Relaxed structures: HfZr2AlC4

The amount of Nb in HfZr2AlC4 was varied, by putting it in place of one Zr atom in cells of 32 and 16 atoms. In each cell the atoms and the lattice relaxed.

Nb substituting for Zr in HfZr2AlC4 (Pmmm), 12.5% Nb, relaxed in r2SCAN (VASP):
{"group": "Fmm2", "cell": {"a": 9.196, "b": 13.022, "c": 12.962}, "sites": [["Al", "16e", 0.2494, 0.1248, 0.3748], ["C", "8b", 0.25, 0.25, 0.2508], ["C", "8b", 0.25, 0.25, 0.4985], ["C", "8c", 0, 0.1218, 0.8781], ["C", "8c", 0, 0.1229, 0.1229], ["C", "8c", 0, 0.1247, 0.6249], ["C", "8c", 0, 0.1251, 0.3752], ["C", "8d", 0.244, 0, 0.9981], ["C", "8d", 0.2499, 0, 0.2511], ["Hf", "16e", 0.2497, 0.1249, 0.1246], ["Nb", "4a", 0, 0, 0.9981], ["Zr", "4a", 0, 0, 0.2526], ["Zr", "4a", 0, 0, 0.4974], ["Zr", "4a", 0, 0, 0.7544], ["Zr", "8c", 0, 0.2491, 0.9972], ["Zr", "8c", 0, 0.2497, 0.7532]]}

Nb substituting for Zr in HfZr2AlC4 (Pmmm), 12.5% Nb, relaxed in PBEsol (VASP):
{"group": "Fmm2", "cell": {"a": 9.137, "b": 12.938, "c": 12.866}, "sites": [["Al", "16e", 0.2495, 0.125, 0.3747], ["C", "8b", 0.25, 0.25, 0.2511], ["C", "8b", 0.25, 0.25, 0.4982], ["C", "8c", 0, 0.122, 0.878], ["C", "8c", 0, 0.1229, 0.123], ["C", "8c", 0, 0.1247, 0.625], ["C", "8c", 0, 0.1251, 0.3752], ["C", "8d", 0.2442, 0, 0.9977], ["C", "8d", 0.25, 0, 0.2514], ["Hf", "16e", 0.2496, 0.1248, 0.1245], ["Nb", "4a", 0, 0, 0.9988], ["Zr", "4a", 0, 0, 0.2524], ["Zr", "4a", 0, 0, 0.4977], ["Zr", "4a", 0, 0, 0.7542], ["Zr", "8c", 0, 0.2491, 0.9975], ["Zr", "8c", 0, 0.2497, 0.7529]]}

Nb substituting for Zr in HfZr2AlC4 (Pmmm), 25% Nb, relaxed in r2SCAN (VASP):
16
Lattice="-3.2403 4.5873 0 -3.2403 -4.5873 0 -3.2403 0 6.4426" pbc="T T T"
C -3.202 -2.294 0.041
C -3.279 2.294 0.041
Zr -4.86 -2.294 1.584
C -4.86 0.049 1.573
C -1.62 -0.049 1.573
Nb -4.86 2.294 1.585
Hf -6.481 0 3.212
Hf -3.24 0 3.212
C -6.453 2.294 3.193
C -3.268 2.294 3.193
C -8.101 -0.002 4.848
C -4.86 0.002 4.848
Zr -4.86 -2.294 4.878
Zr -4.86 2.294 4.885
Al -6.481 0 6.438
Al -3.24 0 6.438

Nb substituting for Zr in HfZr2AlC4 (Pmmm), 25% Nb, relaxed in PBEsol (VASP):
16
Lattice="-3.2209 4.5564 0 -3.2209 -4.5564 0 -3.2209 0 6.3978" pbc="T T T"
C -3.184 -2.278 0.041
C -3.258 2.278 0.041
Zr -4.831 -2.278 1.575
C -4.831 0.048 1.559
C -1.61 -0.048 1.559
Nb -4.831 2.278 1.582
Hf -6.442 0 3.187
Hf -3.221 0 3.187
C -6.414 2.278 3.173
C -3.248 2.278 3.173
Zr -4.831 -2.278 4.839
C -8.052 -0.001 4.817
C -4.831 0.001 4.817
Zr -4.831 2.278 4.849
Al -6.442 0 6.391
Al -3.221 0 6.391
